Monoclinic PtPdSe2S2 from first principles

PtPdSe2S2 was derived from PtPdS4 (C2/m) by replacing 50% of the S by Se in an ordered pattern.

We optimised the atoms and lattice with plane-wave r2SCAN+D3(BJ) in VASP, keeping the symmetry. We then ran the hybrid HSE06+D3(BJ) (VASP) and LDA (GPAW) on the result. For comparison we relaxed it with rev-vdW-DF2 (Quantum ESPRESSO).

Computing times, on virtual CPUs of a shared Intel Xeon server
Method | k-points | One run
r2SCAN+D3(BJ) (VASP) | 11×11×6 | not given
r2SCAN+D3(BJ) (GPAW) | 11×11×6 | 9.3 min on 8 CPUs
rev-vdW-DF2 (Quantum ESPRESSO) | 11×11×6 | not given
LDA (GPAW) | 11×11×6 | 12 min on 2 CPUs
OFR2 (VASP) | 11×11×6 | not given
TPSS (VASP) | 11×11×6 | not given
HSE06+D3(BJ) (VASP) | 6×6×3 | not given
One run is the wall time to compute the 6-atom cell from scratch, at fixed geometry with those k-points, plus any analysis of its bands, orbitals and charges, which differs between methods.

Spin-orbit coupling is left out of the properties listed below, though the crystal holds Pt. The formation energy's elemental references include the S8 molecule.

The crystal is monoclinic, C2/m (No. 12), with a = 11.436 Å, b = 3.582 Å, c = 6.233 Å, β = 99.4°. Its sites are S 4i (0.1049, 0, 0.364); Se 4i (0.3758, 0, 0.129); Pd 2a (0, 0, 0); Pt 2d (0, 1/2, 1/2).

Band gap (eV): r2SCAN+D3(BJ) gives 0.30, HSE06+D3(BJ) gives 0.61, rev-vdW-DF2 gives 0.07, LDA gives 0.13
Formation energy (eV/atom): r2SCAN+D3(BJ) gives −0.378, rev-vdW-DF2 gives −0.333
Volume per atom (Å³): r2SCAN+D3(BJ) gives 20.99, rev-vdW-DF2 gives 21.20

In r2SCAN+D3(BJ) the gap is indirect; the valence edge is mainly Se p and S p; the conduction edge is mainly Pd d and S p.